Crystal record: Pt3Tl2SeS (R3m)

Pt3Tl2SeS was built from Pd3Tl2Se2 (R-3m) by replacing 50% of the Se by S in an ordered pattern, then replacing Pd by Pt.

The geometry is from PBEsol (our DFT code, 420 eV cutoff) under symmetry constraints. Single-point runs followed with the hybrid HSE06 (VASP). Values from the machine-learned potential MACE-MPA-0 follow a separate relaxation.

Computing times, on virtual CPUs of a shared AMD EPYC server
Method | k-points | One run
PBEsol (our DFT code) | 8×8×8 | 56 s on 1 CPU
r2SCAN (our DFT code) | 8×8×8 | 56 s on 1 CPU
HSE06 (VASP) | 6×6×6 | not given
MACE-MPA-0 | n/a | under 1 s on 1 CPU
One run is the wall time to compute the 7-atom cell from scratch, at fixed geometry with those k-points, plus any analysis of its bands, orbitals and charges, which differs between methods. HSE06 (VASP) takes its exact exchange from every second k-point along each axis.

A machine-learned potential finds that this structure, once disturbed, distorts and gains at least 8 meV per atom. The formation energy's elemental references include the S8 molecule. HSE06 tends to make a metal's bands too wide and its moments too large, so a GGA is often nearer to measurement. The density of states is a broadened average over interpolated bands, and can be 20% or more from the value at the Fermi level itself.

The crystal is trigonal (R3m). Its primitive cell in extended XYZ format, in Å:
7
Lattice="2.921 1.6865 4.7986 -2.921 1.6865 4.7986 0 -3.3729 4.7986" pbc="T T T"
S 0 0 4.056
Se 0 0 10.259
Pt 0 -1.678 2.445
Pt 1.453 0.839 2.445
Pt -1.453 0.839 2.445
Tl 0 0 0.025
Tl 0 0 7.116

At 0 K, PBEsol finds almost no stiffness against one strain, though r2SCAN in our DFT code finds no imaginary vibration at the zone centre.

Method | Formation energy (eV/atom) | Volume per atom (Å³) | Bulk modulus (GPa) | Density of states at E_F (states/eV per atom)
PBEsol | −0.232 | 20.26 | n/a | 0.64
HSE06 | n/a | n/a | n/a | 0.43
MACE-MPA-0 | −0.232 | 23.55 | 19 | n/a

It has no band gap in PBEsol. It has none in HSE06 either. BEEF-vdW in the program VASP has no result, as it relaxes the crystal to another structure. The hybrid HSE06 in our DFT code has no result, as it relaxes the crystal to another structure.